Relaxed structures: CsAgPSe3

One point defect at a time was put into CsAgPSe3: Se vacancy (site 2 of 3); Se vacancy (site 3 of 3); Li interstitial. The perfect cell has 24 atoms. Its lattice was held, and the atoms relaxed.

CsAgPSe3 (P21/c), relaxed in r2SCAN:
{"group": "P2_1/c", "cell": {"a": 6.866, "b": 12.669, "c": 10.442, "beta": 125.12}, "sites": [["Ag", "4e", 0.1811, 0.5596, 0.6364], ["Cs", "4e", 0.2334, 0.1698, 0.4882], ["P", "4e", 0.3476, 0.5404, 0.386], ["Se", "4e", 0.0684, 0.0802, 0.7533], ["Se", "4e", 0.2417, 0.6786, 0.4583], ["Se", "4e", 0.4896, 0.5891, 0.2541]]}

CsAgPSe3 (P21/c), relaxed in PBEsol:
{"group": "P2_1/c", "cell": {"a": 6.765, "b": 12.265, "c": 10.31, "beta": 125.3}, "sites": [["Ag", "4e", 0.187, 0.5589, 0.6384], ["Cs", "4e", 0.2315, 0.1679, 0.488], ["P", "4e", 0.3446, 0.5415, 0.3854], ["Se", "4e", 0.0619, 0.0846, 0.7512], ["Se", "4e", 0.2412, 0.6848, 0.4615], ["Se", "4e", 0.4871, 0.5928, 0.2506]]}

A neutral Se vacancy (site 2 of 3) in CsAgPSe3 (P21/c), 24-atom cell, relaxed in r2SCAN:
23
Lattice="-6.8653 0 0.0727 -0.9492 0 -8.5315 0 -12.6692 0" pbc="T T T"
Cs -6.232 -8.511 -8.451
Se -2.793 -10.474 -8.096
P -3.927 -12.244 -7.495
Ag -7.293 -0.85 -7.307
Se -2.783 -1.108 -6.393
Se -5.687 -11.648 -6.349
Se -2.233 -7.249 -6.165
Se -6.489 -4.84 -6.169
Ag -4.654 -6.571 -5.698
P -1.233 -5.685 -4.898
Cs -2.271 -10.466 -4.316
Se -5.83 -8.577 -4.208
Cs -5.491 -2.069 -4.043
P -6.908 -6.902 -3.336
Ag -3.315 -6.002 -3.227
Se -5.625 -5.407 -2.284
Se -1.976 -1.133 -2.101
Se -4.861 -11.654 -1.992
Se -1.604 -7.564 -1.993
Ag -0.367 -11.945 -1.127
P -3.726 -0.552 -0.924
Se -4.873 -2.321 -0.34
Cs -1.58 -4.27 -0.008

A neutral Se vacancy (site 2 of 3) in CsAgPSe3 (P21/c), 24-atom cell, relaxed in PBEsol:
23
Lattice="-6.7645 0 0.0872 -0.9159 0 -8.4033 0 -12.2651 0" pbc="T T T"
Cs -6.123 -8.214 -8.312
Se -2.723 -10.045 -8.006
P -3.841 -11.82 -7.375
Ag -7.142 -0.8 -7.173
Se -2.694 -1.088 -6.272
Se -5.598 -11.216 -6.215
Se -2.206 -7.058 -6.1
Se -6.357 -4.67 -6.075
Ag -4.597 -6.431 -5.557
P -1.219 -5.499 -4.816
Cs -2.275 -10.139 -4.242
Se -5.746 -8.42 -4.165
Cs -5.378 -1.982 -3.972
P -6.776 -6.716 -3.27
Ag -3.203 -5.762 -3.186
Se -5.481 -5.214 -2.228
Se -1.95 -1.122 -2.098
Se -4.83 -11.225 -1.968
Se -1.577 -7.347 -1.922
Ag -0.4 -11.556 -1.132
P -3.696 -0.54 -0.905
Se -4.83 -2.318 -0.295
Cs -1.537 -4.133 0.002

A neutral Se vacancy (site 3 of 3) in CsAgPSe3 (P21/c), 24-atom cell, relaxed in r2SCAN:
23
Lattice="-6.8653 0 0.0727 -0.9492 0 -8.5315 0 -12.6692 0" pbc="T T T"
Cs -2.727 -4.177 -8.456
Se -2.866 -10.43 -8.117
P -4.045 -12.17 -7.51
Ag -7.419 -0.729 -7.251
Se -5.792 -11.533 -6.36
Se -1.886 -7.204 -6.427
Se -2.932 -1.062 -6.413
P -0.618 -5.701 -5.334
Ag -3.915 -7.558 -4.998
Se -1.948 -4.042 -4.657
Cs -2.142 -10.655 -4.345
Cs -5.598 -2.16 -4.1
Se -5.907 -8.581 -3.864
P -7.041 -6.761 -3.308
Ag -3.536 -5.404 -3.135
Se -1.952 -7.404 -2.265
Se -5.881 -5.309 -2.09
Se -2.111 -1.148 -2.067
Se -4.974 -11.649 -2.048
Ag -0.474 -11.947 -1.146
P -3.854 -0.509 -0.917
Se -5.05 -2.244 -0.303
Cs -5.159 -8.493 -0.063

A neutral Se vacancy (site 3 of 3) in CsAgPSe3 (P21/c), 24-atom cell, relaxed in PBEsol:
23
Lattice="-6.7645 0 0.0872 -0.9159 0 -8.4033 0 -12.2651 0" pbc="T T T"
Cs -2.697 -4.066 -8.315
Se -2.764 -10.032 -7.998
P -3.95 -11.773 -7.388
Ag -7.274 -0.708 -7.123
Se -1.852 -7.015 -6.346
Se -2.849 -1.098 -6.298
Se -5.701 -11.124 -6.236
P -0.591 -5.487 -5.276
Ag -3.803 -7.365 -4.852
Se -1.936 -3.847 -4.564
Cs -2.086 -10.375 -4.294
Cs -5.511 -2.05 -4.036
Se -5.804 -8.381 -3.792
P -6.927 -6.546 -3.246
Ag -3.476 -5.205 -3.037
Se -1.959 -7.204 -2.242
Se -2.063 -1.153 -2.066
Se -4.919 -11.204 -2.033
Se -5.794 -5.07 -2.017
Ag -0.483 -11.567 -1.148
P -3.806 -0.495 -0.913
Se -5.013 -2.23 -0.303
Cs -5.062 -8.188 -0.046

A neutral Li interstitial in CsAgPSe3 (P21/c), 24-atom cell, relaxed in r2SCAN:
25
Lattice="-6.8653 0 0.0727 -0.9492 0 -8.5315 0 -12.6692 0" pbc="T T T"
Cs -6.039 -8.474 -8.445
Se -2.744 -10.42 -8.129
P -3.893 -12.207 -7.598
Ag -7.28 -0.856 -7.417
Se -6.244 -5.008 -6.736
Se -5.669 -11.642 -6.452
Se -2.286 -7.251 -6.465
Se -2.789 -1.117 -6.5
Li -4.053 -5.555 -5.671
P -0.908 -5.779 -5.397
Se -2.173 -4.008 -4.733
Cs -1.9 -10.886 -4.472
Ag -3.471 -7.9 -4.225
Cs -5.62 -2.123 -4.159
Se -5.815 -8.775 -3.738
P -6.878 -6.873 -3.211
Ag -3.36 -5.377 -2.884
Se -4.773 -11.573 -2.136
Se -1.85 -7.461 -2.101
Se -1.855 -1.055 -2.133
Se -5.739 -5.357 -1.986
Ag -0.248 -11.815 -1.159
P -3.666 -0.484 -1.044
Se -4.814 -2.273 -0.473
Cs -1.538 -4.054 -0.084

A neutral Li interstitial in CsAgPSe3 (P21/c), 24-atom cell, relaxed in PBEsol:
25
Lattice="-6.7645 0 0.0872 -0.9159 0 -8.4033 0 -12.2651 0" pbc="T T T"
Se -2.671 -10.009 -8.022
P -3.819 -11.805 -7.48
Ag -7.149 -0.826 -7.27
Se -6.1 -4.77 -6.681
Se -2.726 -1.14 -6.379
Se -5.598 -11.219 -6.334
Se -2.182 -7.101 -6.331
Li -3.971 -5.4 -5.537
P -0.813 -5.598 -5.31
Se -2.075 -3.844 -4.613
Cs -1.858 -10.59 -4.422
Ag -3.385 -7.689 -4.116
Cs -5.512 -2.016 -4.077
Se -5.736 -8.519 -3.779
P -6.809 -6.645 -3.154
Ag -3.292 -5.187 -2.805
Se -4.739 -11.139 -2.133
Se -1.822 -1.069 -2.105
Se -1.867 -7.267 -2.007
Se -5.663 -5.09 -1.975
Ag -0.273 -11.442 -1.158
P -3.647 -0.48 -1.033
Se -4.782 -2.289 -0.419
Cs -5.021 -8.172 0.046
Cs -1.531 -3.967 -0.044
